BiRuTi2O6 (R3)

This crystal was modelled from BiRuFe2O6 (R3; itself made from BiFeO3 by substitution) by replacing Fe by Ti.

The geometry is from PBEsol (VASP, 520 eV cutoff) under symmetry constraints. Values from the machine-learned potential PET-OMat-S follow a separate relaxation.

Computing times, on virtual CPUs of a shared server
Method | k-points | One run
PBEsol (VASP) | 7×7×7 | 2.3 min on 2 CPUs
PET-OMat-S | n/a | under 1 s on 1 CPU
One run is the wall time to compute the 10-atom cell from scratch, at fixed geometry with those k-points, plus any analysis of its bands, orbitals and charges, which differs between methods.

The density of states is a broadened average over interpolated bands, and can be 20% or more from the value at the Fermi level itself.

{"space_group": "R3 (No. 146, hexagonal axes)", "abc_angstrom": [5.452, 5.452, 13.169], "angles": [90, 90, 120], "sites": [["O", "9b", 0.3281, 0.2487, 0.1189], ["O", "9b", 0.0279, 0.3204, 0.2946], ["Ti", "3a", 0, 0, 0.2217], ["Ti", "3a", 0, 0, 0.6976], ["Ru", "3a", 0, 0, 0.0242], ["Bi", "3a", 0, 0, 0.4699]]}

Method | Formation energy (eV/atom) | Volume per atom (Å³) | Bulk modulus (GPa) | Density of states at E_F (states/eV per atom)
PBEsol | −1.999 | 11.30 | n/a | 0.34
PET-OMat-S | n/a | 11.75 | 161 | n/a

It has no band gap in PBEsol, and the states at the Fermi level are mainly Ti d.

At 0 K, PET-OMat-S finds it unstable, with imaginary vibration in a supercell of 80 atoms (down to 148i cm⁻¹).